Relaxed structures: Ca5AuSi2

In Ca5AuSi2, one Si atom in 8 was replaced by Al, Ga or Bi. All runs used one cell of 32 atoms, in which the atoms and the lattice relaxed.

Ca5AuSi2 (Fmmm), relaxed in PBEsol:
{"group": "Fmmm", "cell": {"a": 10.654, "b": 10.664, "c": 14.844}, "sites": [["Au", "8f", 0.25, 0.25, 0.25], ["Ca", "8e", 0.25, 0.25, 0], ["Ca", "16m", 0, 0.1761, 0.3581], ["Ca", "16n", 0.1764, 0, 0.1418], ["Si", "8g", 0.113, 0, 0.5], ["Si", "8h", 0, 0.113, 0]]}

Al substituting for Si in Ca5AuSi2 (Fmmm), 1 in 8, relaxed in PBEsol:
{"group": "Cmm2", "cell": {"a": 10.663, "b": 14.909, "c": 10.721}, "sites": [["Al", "2b", 0, 0.5, 0.1368], ["Au", "4c", 0.25, 0.25, 0], ["Au", "4c", 0.25, 0.25, 0.5007], ["Ca", "4d", 0.246, 0, 0.9969], ["Ca", "4d", 0.2493, 0.5, 0.5001], ["Ca", "4e", 0, 0.1413, 0.4272], ["Ca", "4e", 0, 0.1421, 0.0756], ["Ca", "4e", 0, 0.354, 0.9198], ["Ca", "4e", 0, 0.358, 0.5745], ["Ca", "8f", 0.1763, 0.1416, 0.7486], ["Ca", "8f", 0.1788, 0.3556, 0.253], ["Si", "2a", 0, 0, 0.6369], ["Si", "2a", 0, 0, 0.8618], ["Si", "2b", 0, 0.5, 0.3665], ["Si", "4d", 0.1123, 0.5, 0.7504], ["Si", "4d", 0.1134, 0, 0.2505]]}

Al substituting for Si in Ca5AuSi2 (Fmmm), 1 in 8, relaxed in r2SCAN:
{"group": "Cmm2", "cell": {"a": 10.788, "b": 15.072, "c": 10.848}, "sites": [["Al", "2b", 0, 0.5, 0.1382], ["Au", "4c", 0.25, 0.25, 0.5004], ["Au", "4c", 0.25, 0.25, 0], ["Ca", "4d", 0.2461, 0, 0.9969], ["Ca", "4d", 0.2493, 0.5, 0.5001], ["Ca", "4e", 0, 0.1405, 0.4275], ["Ca", "4e", 0, 0.1415, 0.0754], ["Ca", "4e", 0, 0.3552, 0.9205], ["Ca", "4e", 0, 0.3591, 0.5741], ["Ca", "8f", 0.1766, 0.1409, 0.7484], ["Ca", "8f", 0.1792, 0.3565, 0.2531], ["Si", "2a", 0, 0, 0.638], ["Si", "2a", 0, 0, 0.8609], ["Si", "2b", 0, 0.5, 0.3658], ["Si", "4d", 0.1115, 0.5, 0.7502], ["Si", "4d", 0.1122, 0, 0.2504]]}

Al substituting for Si in Ca5AuSi2 (Fmmm), 1 in 8, relaxed in HSE06:
{"group": "Cmm2", "cell": {"a": 10.841, "b": 15.17, "c": 10.902}, "sites": [["Al", "2b", 0, 0.5, 0.1375], ["Au", "4c", 0.25, 0.25, 0.5005], ["Au", "4c", 0.25, 0.25, 0], ["Ca", "4d", 0.2462, 0, 0.9969], ["Ca", "4d", 0.2493, 0.5, 0.5002], ["Ca", "4e", 0, 0.14, 0.4268], ["Ca", "4e", 0, 0.1406, 0.0761], ["Ca", "4e", 0, 0.3563, 0.9203], ["Ca", "4e", 0, 0.3601, 0.5745], ["Ca", "8f", 0.176, 0.1402, 0.7485], ["Ca", "8f", 0.1788, 0.3575, 0.2528], ["Si", "2a", 0, 0, 0.6379], ["Si", "2a", 0, 0, 0.8611], ["Si", "2b", 0, 0.5, 0.3662], ["Si", "4d", 0.1118, 0.5, 0.7501], ["Si", "4d", 0.1122, 0, 0.2505]]}

Al substituting for Si in Ca5AuSi2 (Fmmm), 1 in 8, relaxed in HSE03:
{"group": "Cmm2", "cell": {"a": 10.839, "b": 15.179, "c": 10.899}, "sites": [["Al", "2b", 0, 0.5, 0.1377], ["Au", "4c", 0.25, 0.25, 0.5005], ["Au", "4c", 0.25, 0.25, 0], ["Ca", "4d", 0.2461, 0, 0.9969], ["Ca", "4d", 0.2493, 0.5, 0.5002], ["Ca", "4e", 0, 0.1401, 0.4269], ["Ca", "4e", 0, 0.1409, 0.076], ["Ca", "4e", 0, 0.356, 0.9203], ["Ca", "4e", 0, 0.3598, 0.5745], ["Ca", "8f", 0.176, 0.1404, 0.7486], ["Ca", "8f", 0.1788, 0.3572, 0.2529], ["Si", "2a", 0, 0, 0.6379], ["Si", "2a", 0, 0, 0.8611], ["Si", "2b", 0, 0.5, 0.366], ["Si", "4d", 0.1116, 0.5, 0.7501], ["Si", "4d", 0.1122, 0, 0.2505]]}

Ga substituting for Si in Ca5AuSi2 (Fmmm), 1 in 8, relaxed in PBEsol:
{"group": "Cmm2", "cell": {"a": 10.645, "b": 14.876, "c": 10.707}, "sites": [["Au", "4c", 0.25, 0.25, 0.0004], ["Au", "4c", 0.25, 0.25, 0.5004], ["Ca", "4d", 0.2485, 0, 0.9984], ["Ca", "4d", 0.2493, 0.5, 0.5], ["Ca", "4e", 0, 0.1415, 0.4269], ["Ca", "4e", 0, 0.1418, 0.075], ["Ca", "4e", 0, 0.3557, 0.9221], ["Ca", "4e", 0, 0.358, 0.5744], ["Ca", "8f", 0.1764, 0.1416, 0.7493], ["Ca", "8f", 0.1774, 0.3563, 0.2518], ["Ga", "2b", 0, 0.5, 0.135], ["Si", "2a", 0, 0, 0.6372], ["Si", "2a", 0, 0, 0.8626], ["Si", "2b", 0, 0.5, 0.3646], ["Si", "4d", 0.1125, 0.5, 0.75], ["Si", "4d", 0.1134, 0, 0.2504]]}

Ga substituting for Si in Ca5AuSi2 (Fmmm), 1 in 8, relaxed in r2SCAN:
{"group": "Cmm2", "cell": {"a": 10.768, "b": 15.036, "c": 10.833}, "sites": [["Au", "4c", 0.25, 0.25, 0.0004], ["Au", "4c", 0.25, 0.25, 0.5002], ["Ca", "4d", 0.2485, 0, 0.9984], ["Ca", "4d", 0.2493, 0.5, 0.5], ["Ca", "4e", 0, 0.1408, 0.4272], ["Ca", "4e", 0, 0.1413, 0.0748], ["Ca", "4e", 0, 0.3569, 0.9229], ["Ca", "4e", 0, 0.3591, 0.574], ["Ca", "8f", 0.1767, 0.1409, 0.7492], ["Ca", "8f", 0.1777, 0.3573, 0.2518], ["Ga", "2b", 0, 0.5, 0.136], ["Si", "2a", 0, 0, 0.6383], ["Si", "2a", 0, 0, 0.8617], ["Si", "2b", 0, 0.5, 0.3639], ["Si", "4d", 0.1118, 0.5, 0.7499], ["Si", "4d", 0.1123, 0, 0.2503]]}

Ga substituting for Si in Ca5AuSi2 (Fmmm), 1 in 8, relaxed in HSE06:
{"group": "Cmm2", "cell": {"a": 10.831, "b": 15.13, "c": 10.892}, "sites": [["Au", "4c", 0.25, 0.25, 0.0003], ["Au", "4c", 0.25, 0.25, 0.5004], ["Ca", "4d", 0.2479, 0, 0.9982], ["Ca", "4d", 0.2493, 0.5, 0.5001], ["Ca", "4e", 0, 0.1401, 0.4264], ["Ca", "4e", 0, 0.1405, 0.0757], ["Ca", "4e", 0, 0.3579, 0.9223], ["Ca", "4e", 0, 0.3601, 0.5745], ["Ca", "8f", 0.176, 0.1402, 0.7492], ["Ca", "8f", 0.1774, 0.3585, 0.2518], ["Ga", "2b", 0, 0.5, 0.1349], ["Si", "2a", 0, 0, 0.6381], ["Si", "2a", 0, 0, 0.8616], ["Si", "2b", 0, 0.5, 0.3655], ["Si", "4d", 0.112, 0.5, 0.7498], ["Si", "4d", 0.1122, 0, 0.2504]]}

Ga substituting for Si in Ca5AuSi2 (Fmmm), 1 in 8, relaxed in HSE03:
{"group": "Cmm2", "cell": {"a": 10.828, "b": 15.141, "c": 10.889}, "sites": [["Au", "4c", 0.25, 0.25, 0.0003], ["Au", "4c", 0.25, 0.25, 0.5004], ["Ca", "4d", 0.2479, 0, 0.9981], ["Ca", "4d", 0.2493, 0.5, 0.5001], ["Ca", "4e", 0, 0.1403, 0.4265], ["Ca", "4e", 0, 0.1407, 0.0756], ["Ca", "4e", 0, 0.3575, 0.9221], ["Ca", "4e", 0, 0.3598, 0.5745], ["Ca", "8f", 0.1761, 0.1404, 0.7492], ["Ca", "8f", 0.1775, 0.3581, 0.2519], ["Ga", "2b", 0, 0.5, 0.1352], ["Si", "2a", 0, 0, 0.6381], ["Si", "2a", 0, 0, 0.8617], ["Si", "2b", 0, 0.5, 0.3651], ["Si", "4d", 0.1119, 0.5, 0.7499], ["Si", "4d", 0.1122, 0, 0.2504]]}

Bi substituting for Si in Ca5AuSi2 (Fmmm), 1 in 8, relaxed in PBEsol:
{"group": "Cmm2", "cell": {"a": 10.693, "b": 14.993, "c": 10.713}, "sites": [["Au", "4c", 0.25, 0.25, 0.0003], ["Au", "4c", 0.25, 0.25, 0.5011], ["Bi", "2b", 0, 0.5, 0.1251], ["Ca", "4d", 0.2406, 0, 0.995], ["Ca", "4d", 0.2483, 0, 0.5024], ["Ca", "4e", 0, 0.1414, 0.4275], ["Ca", "4e", 0, 0.1433, 0.0763], ["Ca", "4e", 0, 0.3501, 0.9129], ["Ca", "4e", 0, 0.3563, 0.5746], ["Ca", "8f", 0.1758, 0.1421, 0.7486], ["Ca", "8f", 0.1813, 0.3563, 0.256], ["Si", "2a", 0, 0, 0.6365], ["Si", "2a", 0, 0, 0.8609], ["Si", "2b", 0, 0.5, 0.3768], ["Si", "4d", 0.1128, 0.5, 0.7507], ["Si", "4d", 0.1131, 0, 0.2502]]}

Bi substituting for Si in Ca5AuSi2 (Fmmm), 1 in 8, relaxed in r2SCAN:
{"group": "Cmm2", "cell": {"a": 10.801, "b": 15.182, "c": 10.831}, "sites": [["Au", "4c", 0.25, 0.25, 0.0002], ["Au", "4c", 0.25, 0.25, 0.5007], ["Bi", "2b", 0, 0.5, 0.1265], ["Ca", "4d", 0.241, 0, 0.9949], ["Ca", "4d", 0.2484, 0, 0.5025], ["Ca", "4e", 0, 0.1407, 0.4278], ["Ca", "4e", 0, 0.1426, 0.076], ["Ca", "4e", 0, 0.3508, 0.9136], ["Ca", "4e", 0, 0.3569, 0.5744], ["Ca", "8f", 0.176, 0.1415, 0.7485], ["Ca", "8f", 0.1817, 0.3568, 0.256], ["Si", "2a", 0, 0, 0.6377], ["Si", "2a", 0, 0, 0.8602], ["Si", "2b", 0, 0.5, 0.3759], ["Si", "4d", 0.1117, 0.5, 0.7507], ["Si", "4d", 0.1121, 0, 0.2501]]}

Bi substituting for Si in Ca5AuSi2 (Fmmm), 1 in 8, relaxed in HSE06:
{"group": "Cmm2", "cell": {"a": 10.832, "b": 15.311, "c": 10.875}, "sites": [["Au", "4c", 0.25, 0.25, 0.0002], ["Au", "4c", 0.25, 0.25, 0.5009], ["Bi", "2b", 0, 0.5, 0.1269], ["Ca", "4d", 0.2414, 0, 0.9949], ["Ca", "4d", 0.2485, 0, 0.5024], ["Ca", "4e", 0, 0.14, 0.4274], ["Ca", "4e", 0, 0.142, 0.0765], ["Ca", "4e", 0, 0.3514, 0.9128], ["Ca", "4e", 0, 0.3575, 0.5747], ["Ca", "8f", 0.1756, 0.1408, 0.7485], ["Ca", "8f", 0.1813, 0.3572, 0.2561], ["Si", "2a", 0, 0, 0.6376], ["Si", "2a", 0, 0, 0.8605], ["Si", "2b", 0, 0.5, 0.3757], ["Si", "4d", 0.1119, 0.5, 0.7506], ["Si", "4d", 0.1123, 0, 0.25]]}

Bi substituting for Si in Ca5AuSi2 (Fmmm), 1 in 8, relaxed in HSE03:
{"group": "Cmm2", "cell": {"a": 10.839, "b": 15.306, "c": 10.877}, "sites": [["Au", "4c", 0.25, 0.25, 0.0002], ["Au", "4c", 0.25, 0.25, 0.5009], ["Bi", "2b", 0, 0.5, 0.1268], ["Ca", "4d", 0.2413, 0, 0.9949], ["Ca", "4d", 0.2484, 0, 0.5024], ["Ca", "4e", 0, 0.1401, 0.4273], ["Ca", "4e", 0, 0.1421, 0.0765], ["Ca", "4e", 0, 0.3512, 0.9127], ["Ca", "4e", 0, 0.3573, 0.5748], ["Ca", "8f", 0.1755, 0.141, 0.7485], ["Ca", "8f", 0.1813, 0.3571, 0.2561], ["Si", "2a", 0, 0, 0.6376], ["Si", "2a", 0, 0, 0.8605], ["Si", "2b", 0, 0.5, 0.3759], ["Si", "4d", 0.1119, 0.5, 0.7506], ["Si", "4d", 0.1123, 0, 0.25]]}
